Computed properties of PtInGa (F-43m)

This crystal was modelled from PtInAl (F-43m; itself made from PtIn2 by substitution) by replacing Al by Ga.

Method
PBEsol: plane-wave DFT (VASP), gave the structure
PET-OMAD-S: machine-learned potential, relaxed for itself
r2SCAN: meta-GGA DFT (VASP), relaxed for itself
PBE: plane-wave DFT (GPAW), relaxed for itself

Computing times, on virtual CPUs of a shared server
Method | k-points | One run
PBEsol (VASP) | 10×10×10 | not given
PBE (GPAW) | 10×10×10 | 35 s on 2 CPUs
r2SCAN (VASP) | 10×10×10 | not given
PET-OMAD-S | n/a | under 1 s on 1 CPU
One run is the wall time to compute the 3-atom cell from scratch, at fixed geometry with those k-points, plus any analysis of its bands, orbitals and charges, which differs between methods.

The density of states is a broadened average over interpolated bands, and can be 20% or more from the value at the Fermi level itself. The Fermi velocity is from interpolated bands, which at times puts it 10 to 20% too low.

Structure
Cubic, F-43m (No. 216), with a = 6.170 Å
Ga 4d (1/4, 1/4, 3/4)
In 4c (1/4, 1/4, 1/4)
Pt 4a (0, 0, 0)

Properties
Property | PBEsol | PET-OMAD-S | r2SCAN | PBE
Formation energy (eV/atom) | −0.479 | −0.465 | −0.564 | −0.487
Volume per atom (Å³) | 19.57 | 19.61 | 19.85 | 20.42
Bulk modulus (GPa) | 115 | 105 | n/a | n/a
Density of states at E_F (states/eV per atom) | 0.39 | n/a | 0.37 | 0.41
Shear modulus (GPa) | 23 | 22 | n/a | n/a
Debye temperature from elasticity (K) | 185 | 177 | n/a | n/a
Highest phonon at Γ (cm⁻¹) | 162 | 160 | n/a | n/a
Mean Fermi velocity (10⁵ m/s) | 10.7 | n/a | 11.3 | 10.2

It has no band gap in PBEsol.

Stability
At 0 K, PBEsol finds no imaginary vibration at the zone centre.